Trigonal MgZnAsBr from first principles

This crystal was derived from MgCdAsBr (P3m1; itself made from MgTe by substitution) by replacing Cd by Zn.

Method
PBE: plane-wave DFT (VASP), gave the structure
HSE06: hybrid DFT (VASP), at the PBE geometry
PET-OMAD-S+D3(BJ): machine-learned potential, relaxed for itself

Computing times, on virtual CPUs of a shared server
Method | k-points | One run
PBE (VASP) | 8×8×4 | 32 s on 1 CPU
SCAN (VASP) | 8×8×4 | 3.3 min on 2 CPUs
HSE06 (VASP) | 4×4×2 | 2.8 min on 1 CPU
PET-OMAD-S+D3(BJ) | n/a | under 1 s on 1 CPU
One run is the wall time to compute the 4-atom cell from scratch, at fixed geometry with those k-points, plus any analysis of its bands, orbitals and charges, which differs between methods.

A machine-learned potential finds that this structure, once disturbed, distorts and gains at least 19 meV per atom. The formation energy's elemental references include the Br2 molecule.

Structure
{"space_group": "P3m1 (No. 156)", "abc_angstrom": [4.417, 4.417, 6.799], "angles": [90, 90, 120], "sites": [["Mg", "1c", 0.6667, 0.3333, 0.4363], ["As", "1b", 0.3333, 0.6667, 0.3913], ["Br", "1c", 0.6667, 0.3333, 0.864], ["Zn", "1b", 0.3333, 0.6667, 0.0484]]}

Mg has 3 As at 2.57 and 1 Br at 2.91 Å; Zn has 1 As at 2.33 and 3 Br at 2.84 Å.

Stability
At 0 K, PBE finds it unstable, with imaginary vibration at the zone centre (down to 38i cm⁻¹).

Properties
Property | Method and value
Band gap (eV) | PBE gives 0.00, HSE06 gives 0.63
Formation energy (eV/atom) | PBE gives −0.513, PET-OMAD-S+D3(BJ) gives −0.430
Volume per atom (Å³) | PBE gives 28.72, PET-OMAD-S+D3(BJ) gives 25.99
Highest TO phonon at Γ (cm⁻¹) | PBE gives 307, PET-OMAD-S+D3(BJ) gives 346

It has no band gap in PBE.